Tetragonal HfRhPtGa from first principles

This crystal was derived from HfRhPtAl (I-4m2) by replacing Al by Ga.

PBEsol: plane-wave DFT, gave the structure
HSE06: hybrid DFT, relaxed for itself

Computing times, on virtual CPUs of a shared AMD EPYC server
Method | k-points | One run
PBEsol | 12×12×12 | 65 s on 1 CPU
r2SCAN | 12×12×12 | 96 s on 1 CPU
HSE06 | 10×10×10 | 61 s on 8 CPUs
PBEsol+DMFT (w2dynamics) | 14×14×14 | not given
One run is the wall time to compute the 4-atom cell from scratch, at fixed geometry with those k-points, plus any analysis of its bands, orbitals and charges, which differs between methods. DMFT's k-points and times are for primitive cells, which can have fewer atoms, and one run covers its bands and all the iterations of its loop.

The plasma energy is the unscreened one, from the bands' slopes on the Fermi surface, which was sampled on a fine grid of its own, and not on the k-mesh. It is not the plasmon's energy, which is shifted by transitions between bands. Among metals that have been measured, Drude fits to optical data mostly come within 10% of such values for simple and noble metals. They are up to about 40% lower for transition metals and their compounds, and lower still for strongly correlated ones. The mean over directions is a root mean square, and can be far from the value in any one direction: here the values in the basal plane and along c differ by a factor of up to 1.7. Spin-orbit coupling can matter with Hf and Pt: in tests on metals with 5d elements, it lowered the plasma energy by 5% typically and 17% at most. The resistivity is only the part that phonons cause in a perfect, ordered crystal, by the Boltzmann equation with harmonic phonons and no thermal expansion. In tests, half of 74 compounds measured 1.1 to 2 times r2SCAN's value, or 1.2 to 2.1 times PBEsol's, in part from their defects. A quarter measured more, carbides often several times as much, and a few about a third less than was computed. Spin-orbit coupling is left out, and can matter with Hf or Pt: in tests with Ta, W, Re, Ir and Pt, leaving it out put the resistivity 4 to 36% low. The mean over directions is the inverse of the mean conductivity, and is near a polycrystal's value. HSE06 tends to make a metal's bands too wide and its moments too large, so a GGA is often nearer to measurement.

The crystal is tetragonal (I-4m2). Its primitive cell in POSCAR format:
HfRhPtGa
1.0
-2.0238 2.0238 3.7748
2.0238 -2.0238 3.7748
2.0238 2.0238 -3.7748
Ga Rh Hf Pt
1 1 1 1
Direct
0.5 0.5 0
0.25 0.75 0.5
0 0 0
0.75 0.25 0.5

Method | Formation energy (eV/atom) | Volume per atom (Å³) | Resistivity from phonons at 300 K (mean over directions), in μΩ cm | Drude plasma energy (mean over directions), in eV
PBEsol | −0.925 | 15.46 | 22.7 | 2.48
HSE06 | −1.121 | 15.67 | n/a | n/a

It has no band gap in PBEsol. It has none in HSE06 either. Dynamical mean-field theory (PBEsol+DMFT in w2dynamics; U = 4.5 eV and J = 0.67 eV on Rh d) describes the paramagnet at 600 K. Such results depend on U and J. The paramagnet is a Fermi liquid. It has a mass enhancement of 1.0 and no large unscreened d moment.

At 0 K, PBEsol finds no imaginary vibration in a supercell of 500 atoms.